Relaxed structures: Sr3Pd4Bi2Sb2

The amount of Sn in Sr3Pd4Bi2Sb2 was varied, by putting it in place of one Sb atom in cells of 33 and 22 atoms. In each cell the atoms and the lattice relaxed.

Sr3Pd4Bi2Sb2 (P-3m1), relaxed in r2SCAN+D3(BJ)-ATM:
{"group": "P-3m1", "cell": {"a": 4.777, "c": 14.079}, "sites": [["Bi", "2d", "1/3", "2/3", 0.4258], ["Pd", "2d", "1/3", "2/3", 0.1397], ["Pd", "2d", "1/3", "2/3", 0.6214], ["Sb", "2d", "1/3", "2/3", 0.8438], ["Sr", "1a", 0, 0, 0], ["Sr", "2c", 0, 0, 0.2755]]}

Sr3Pd4Bi2Sb2 (P-3m1), relaxed in HISS:
{"group": "P-3m1", "cell": {"a": 4.795, "c": 14.102}, "sites": [["Bi", "2d", "1/3", "2/3", 0.4291], ["Pd", "2d", "1/3", "2/3", 0.1419], ["Pd", "2d", "1/3", "2/3", 0.6227], ["Sb", "2d", "1/3", "2/3", 0.8411], ["Sr", "1a", 0, 0, 0], ["Sr", "2c", 0, 0, 0.2755]]}

Sn substituting for Sb in Sr3Pd4Bi2Sb2 (P-3m1), 16.7% Sn, relaxed in r2SCAN:
{"group": "P31m", "cell": {"a": 8.26, "c": 14.479}, "sites": [["Bi", "1a", 0, 0, 0.5715], ["Bi", "2b", "1/3", "2/3", 0.5764], ["Bi", "3c", 0, 0.3307, 0.4256], ["Pd", "1a", 0, 0, 0.3782], ["Pd", "1a", 0, 0, 0.8613], ["Pd", "2b", "1/3", "2/3", 0.3865], ["Pd", "2b", "1/3", "2/3", 0.8591], ["Pd", "3c", 0, 0.332, 0.1399], ["Pd", "3c", 0, 0.3341, 0.6164], ["Sb", "2b", "1/3", "2/3", 0.1528], ["Sb", "3c", 0, 0.3339, 0.8446], ["Sn", "1a", 0, 0, 0.1606], ["Sr", "3c", 0, 0.6617, 0.2766], ["Sr", "3c", 0, 0.6674, 0.9996], ["Sr", "3c", 0, 0.6686, 0.7237]]}

Sn substituting for Sb in Sr3Pd4Bi2Sb2 (P-3m1), 16.7% Sn, relaxed in PBEsol:
{"group": "P31m", "cell": {"a": 8.225, "c": 14.004}, "sites": [["Bi", "1a", 0, 0, 0.5741], ["Bi", "2b", "1/3", "2/3", 0.5736], ["Bi", "3c", 0, 0.6674, 0.4261], ["Pd", "1a", 0, 0, 0.3762], ["Pd", "1a", 0, 0, 0.8619], ["Pd", "2b", "1/3", "2/3", 0.376], ["Pd", "2b", "1/3", "2/3", 0.8588], ["Pd", "3c", 0, 0.6657, 0.6241], ["Pd", "3c", 0, 0.6662, 0.1403], ["Sb", "2b", "1/3", "2/3", 0.1571], ["Sb", "3c", 0, 0.6664, 0.8427], ["Sn", "1a", 0, 0, 0.1568], ["Sr", "3c", 0, 0.3324, 0.7239], ["Sr", "3c", 0, 0.3334, 0.2763], ["Sr", "3c", 0, 0.3346, 0.9999]]}

Sn substituting for Sb in Sr3Pd4Bi2Sb2 (P-3m1), 16.7% Sn, relaxed in r2SCAN+D3(BJ)-ATM:
{"group": "P31m", "cell": {"a": 8.252, "c": 14.219}, "sites": [["Bi", "1a", 0, 0, 0.4272], ["Bi", "2b", "1/3", "2/3", 0.4253], ["Bi", "3c", 0, 0.3316, 0.5739], ["Pd", "1a", 0, 0, 0.1383], ["Pd", "1a", 0, 0, 0.6226], ["Pd", "2b", "1/3", "2/3", 0.1406], ["Pd", "2b", "1/3", "2/3", 0.6189], ["Pd", "3c", 0, 0.3326, 0.8603], ["Pd", "3c", 0, 0.3344, 0.3798], ["Sb", "2b", "1/3", "2/3", 0.845], ["Sb", "3c", 0, 0.3338, 0.1563], ["Sn", "1a", 0, 0, 0.8412], ["Sr", "3c", 0, 0.6643, 0.7233], ["Sr", "3c", 0, 0.6666, 0.0004], ["Sr", "3c", 0, 0.6681, 0.2764]]}

Sn substituting for Sb in Sr3Pd4Bi2Sb2 (P-3m1), 16.7% Sn, relaxed in HSE06:
{"group": "P31m", "cell": {"a": 8.303, "c": 14.228}, "sites": [["Bi", "1a", 0, 0, 0.5702], ["Bi", "2b", "1/3", "2/3", 0.5711], ["Bi", "3c", 0, 0.668, 0.4294], ["Pd", "1a", 0, 0, 0.3764], ["Pd", "1a", 0, 0, 0.8594], ["Pd", "2b", "1/3", "2/3", 0.3782], ["Pd", "2b", "1/3", "2/3", 0.8573], ["Pd", "3c", 0, 0.6654, 0.6229], ["Pd", "3c", 0, 0.6663, 0.1416], ["Sb", "2b", "1/3", "2/3", 0.1579], ["Sb", "3c", 0, 0.666, 0.841], ["Sn", "1a", 0, 0, 0.1606], ["Sr", "3c", 0, 0.3319, 0.7235], ["Sr", "3c", 0, 0.3338, 0.9994], ["Sr", "3c", 0, 0.3352, 0.2771]]}

Sn substituting for Sb in Sr3Pd4Bi2Sb2 (P-3m1), 16.7% Sn, relaxed in HISS:
{"group": "P31m", "cell": {"a": 8.297, "c": 14.197}, "sites": [["Bi", "1a", 0, 0, 0.4307], ["Bi", "2b", "1/3", "2/3", 0.4299], ["Bi", "3c", 0, 0.3319, 0.5696], ["Pd", "1a", 0, 0, 0.1409], ["Pd", "1a", 0, 0, 0.6237], ["Pd", "2b", "1/3", "2/3", 0.143], ["Pd", "2b", "1/3", "2/3", 0.6221], ["Pd", "3c", 0, 0.3337, 0.8582], ["Pd", "3c", 0, 0.3346, 0.3768], ["Sb", "2b", "1/3", "2/3", 0.8418], ["Sb", "3c", 0, 0.334, 0.1595], ["Sn", "1a", 0, 0, 0.8387], ["Sr", "3c", 0, 0.6646, 0.7229], ["Sr", "3c", 0, 0.6661, 0.001], ["Sr", "3c", 0, 0.6681, 0.2763]]}

Sn substituting for Sb in Sr3Pd4Bi2Sb2 (P-3m1), 25% Sn, relaxed in r2SCAN:
22
Lattice="4.7659 0 0 -2.3829 4.1274 0 0 0 29.0443" pbc="T T T"
Pd 0 2.752 1.951
Sb 2.383 1.376 2.127
Sr 0 0 3.956
Pd 2.383 1.376 5.64
Bi 0 2.752 6.184
Bi 2.383 1.376 8.39
Pd 0 2.752 8.966
Sr 0 0 10.545
Sn 0 2.752 12.329
Pd 2.383 1.376 12.559
Sr 0 0 14.611
Pd 0 2.752 16.602
Sb 2.383 1.376 16.858
Sr 0 0 18.561
Pd 2.383 1.376 20.071
Bi 0 2.752 20.724
Bi 2.383 1.376 22.834
Pd 0 2.752 23.484
Sr 0 0 24.998
Sb 0 2.752 26.708
Pd 2.383 1.376 26.946
Sr 0 0 28.965

Sn substituting for Sb in Sr3Pd4Bi2Sb2 (P-3m1), 25% Sn, relaxed in PBEsol:
22
Lattice="4.7419 0 0 -2.371 4.1066 0 0 0 28.1187" pbc="T T T"
Pd 0 2.738 1.928
Sb 2.371 1.369 2.151
Sr 0 0 3.839
Pd 2.371 1.369 5.271
Bi 0 2.738 5.956
Bi 2.371 1.369 8.047
Pd 0 2.738 8.737
Sr 0 0 10.165
Sn 0 2.738 11.878
Pd 2.371 1.369 12.126
Sr 0 0 14.117
Pd 0 2.738 16.065
Sb 2.371 1.369 16.327
Sr 0 0 17.968
Pd 2.371 1.369 19.37
Bi 0 2.738 20.075
Bi 2.371 1.369 22.138
Pd 0 2.738 22.843
Sr 0 0 24.243
Sb 0 2.738 25.893
Pd 2.371 1.369 26.135
Sr 0 0 28.094

Sn substituting for Sb in Sr3Pd4Bi2Sb2 (P-3m1), 25% Sn, relaxed in r2SCAN+D3(BJ)-ATM:
22
Lattice="4.758 0 0 -2.379 4.1206 0 0 0 28.5581" pbc="T T T"
Pd 0 2.747 1.936
Sb 2.379 1.374 2.142
Sr 0 0 3.897
Pd 2.379 1.374 5.445
Bi 0 2.747 6.061
Bi 2.379 1.374 8.201
Pd 0 2.747 8.839
Sr 0 0 10.337
Sn 0 2.747 12.085
Pd 2.379 1.374 12.336
Sr 0 0 14.35
Pd 0 2.747 16.315
Sb 2.379 1.374 16.573
Sr 0 0 18.251
Pd 2.379 1.374 19.713
Bi 0 2.747 20.384
Bi 2.379 1.374 22.471
Pd 0 2.747 23.141
Sr 0 0 24.605
Sb 0 2.747 26.291
Pd 2.379 1.374 26.531
Sr 0 0 28.513

Sn substituting for Sb in Sr3Pd4Bi2Sb2 (P-3m1), 25% Sn, relaxed in HSE06:
22
Lattice="4.7876 0 0 -2.3938 4.1462 0 0 0 28.5673" pbc="T T T"
Pd 0 2.764 1.976
Sb 2.394 1.382 2.207
Sr 0 0 3.896
Pd 2.394 1.382 5.354
Bi 0 2.764 6.084
Bi 2.394 1.382 8.107
Pd 0 2.764 8.845
Sr 0 0 10.292
Sn 0 2.764 12.029
Pd 2.394 1.382 12.305
Sr 0 0 14.371
Pd 0 2.764 16.363
Sb 2.394 1.382 16.62
Sr 0 0 18.272
Pd 2.394 1.382 19.717
Bi 0 2.764 20.44
Bi 2.394 1.382 22.464
Pd 0 2.764 23.187
Sr 0 0 24.631
Sb 0 2.764 26.289
Pd 2.394 1.382 26.529
Sr 0 0 28.544

Sn substituting for Sb in Sr3Pd4Bi2Sb2 (P-3m1), 25% Sn, relaxed in HISS:
22
Lattice="4.7841 0 0 -2.3921 4.1432 0 0 0 28.5118" pbc="T T T"
Pd 0 2.762 1.977
Sb 2.392 1.381 2.212
Sr 0 0 3.884
Pd 2.392 1.381 5.332
Bi 0 2.762 6.084
Bi 2.392 1.381 8.072
Pd 0 2.762 8.829
Sr 0 0 10.263
Sn 0 2.762 11.991
Pd 2.392 1.381 12.276
Sr 0 0 14.35
Pd 0 2.762 16.338
Sb 2.392 1.381 16.595
Sr 0 0 18.239
Pd 2.392 1.381 19.681
Bi 0 2.762 20.415
Bi 2.392 1.381 22.413
Pd 0 2.762 23.146
Sr 0 0 24.587
Sb 0 2.762 26.236
Pd 2.392 1.381 26.476
Sr 0 0 28.49
